Relaxed structures: TiF3

Biaxial strain was applied to a sheet of TiF3 in its plane. Positive strain is tensile. Only the atoms relaxed in the strained cells.

A sheet of TiF3, spin-polarized, relaxed in r2SCAN (VASP):
8
Lattice="5.4476 0 0 -2.7238 4.7178 0 0 0 15.2565" pbc="T T F"
F 2.051 0 6.614
F -1.026 1.777 6.614
F 1.698 2.941 6.614
Ti 2.724 1.573 7.628
Ti 0 3.145 7.628
F 3.396 0 8.642
F 1.026 1.777 8.642
F -1.698 2.941 8.642

A sheet of TiF3, spin-polarized, relaxed in PBEsol (GPAW):
8
Lattice="5.3327 0 0 -2.6663 4.6182 0 0 0 15.2565" pbc="T T F"
F 1.995 0 6.586
F -0.997 1.728 6.586
F 1.669 2.891 6.586
Ti 2.666 1.539 7.628
Ti 0 3.079 7.628
F 3.338 0 8.671
F 0.997 1.728 8.671
F -1.669 2.891 8.671

A sheet of TiF3, -2% biaxial strain in its plane, spin-polarized, relaxed in r2SCAN (VASP) (doubtful: two programs disagree under PBEsol):
8
Lattice="5.3371 0 0 -2.6686 4.6221 0 0 0 15.2565" pbc="T T F"
F 1.971 0 6.602
F -0.986 1.707 6.602
F 1.683 2.915 6.602
Ti 2.669 1.541 7.628
Ti 0 3.081 7.628
F 3.366 0 8.655
F 0.986 1.707 8.655
F -1.683 2.915 8.655

A sheet of TiF3, -2% biaxial strain in its plane, spin-polarized, relaxed in PBEsol (GPAW) (doubtful: two programs disagree under PBEsol):
8
Lattice="5.2168 0 0 -2.6084 4.5178 0 0 0 15.2565" pbc="T T F"
F 1.895 0 6.562
F -0.948 1.641 6.562
F 1.661 2.877 6.562
Ti 2.608 1.506 7.628
Ti 0 3.012 7.628
F 3.322 0 8.694
F 0.948 1.641 8.694
F -1.661 2.877 8.694

A sheet of TiF3, -1% biaxial strain in its plane, spin-polarized, relaxed in r2SCAN (VASP) (doubtful: two programs disagree under PBEsol):
8
Lattice="5.3916 0 0 -2.6958 4.6692 0 0 0 15.2565" pbc="T T F"
F 2.011 0 6.608
F -1.005 1.742 6.608
F 1.69 2.928 6.608
Ti 2.696 1.556 7.628
Ti 0 3.113 7.628
F 3.381 0 8.648
F 1.005 1.742 8.648
F -1.69 2.928 8.648

A sheet of TiF3, -1% biaxial strain in its plane, spin-polarized, relaxed in PBEsol (GPAW) (doubtful: two programs disagree under PBEsol):
8
Lattice="5.27 0 0 -2.635 4.5639 0 0 0 15.2565" pbc="T T F"
F 1.945 0 6.572
F -0.972 1.684 6.572
F 1.663 2.88 6.572
Ti 2.635 1.521 7.628
Ti 0 3.043 7.628
F 3.325 0 8.685
F 0.972 1.684 8.685
F -1.663 2.88 8.685

A sheet of TiF3, +1% biaxial strain in its plane, spin-polarized, relaxed in r2SCAN (VASP) (doubtful: two programs disagree under PBEsol):
8
Lattice="5.5005 0 0 -2.7503 4.7636 0 0 0 15.2565" pbc="T T F"
F 2.09 0 6.619
F -1.045 1.81 6.619
F 1.705 2.954 6.619
Ti 2.75 1.588 7.628
Ti 0 3.176 7.628
F 3.411 0 8.638
F 1.045 1.81 8.638
F -1.705 2.954 8.638

A sheet of TiF3, +1% biaxial strain in its plane, spin-polarized, relaxed in PBEsol (GPAW) (doubtful: two programs disagree under PBEsol):
8
Lattice="5.3765 0 0 -2.6882 4.6561 0 0 0 15.2565" pbc="T T F"
F 2.03 0 6.593
F -1.015 1.758 6.593
F 1.673 2.898 6.593
Ti 2.688 1.552 7.628
Ti 0 3.104 7.628
F 3.347 0 8.663
F 1.015 1.758 8.663
F -1.673 2.898 8.663

A sheet of TiF3, +2% biaxial strain in its plane, spin-polarized, relaxed in r2SCAN (VASP) (doubtful: two programs disagree under PBEsol):
8
Lattice="5.555 0 0 -2.7775 4.8107 0 0 0 15.2565" pbc="T T F"
F 2.13 0 6.623
F -1.065 1.844 6.623
F 1.713 2.966 6.623
Ti 2.777 1.604 7.628
Ti 0 3.207 7.628
F 3.425 0 8.634
F 1.065 1.844 8.634
F -1.713 2.966 8.634

A sheet of TiF3, +2% biaxial strain in its plane, spin-polarized, relaxed in PBEsol (GPAW) (doubtful: two programs disagree under PBEsol):
8
Lattice="5.4297 0 0 -2.7148 4.7022 0 0 0 15.2565" pbc="T T F"
F 2.071 0 6.603
F -1.036 1.794 6.603
F 1.679 2.909 6.603
Ti 2.715 1.567 7.628
Ti 0 3.135 7.628
F 3.359 0 8.654
F 1.036 1.794 8.654
F -1.679 2.909 8.654
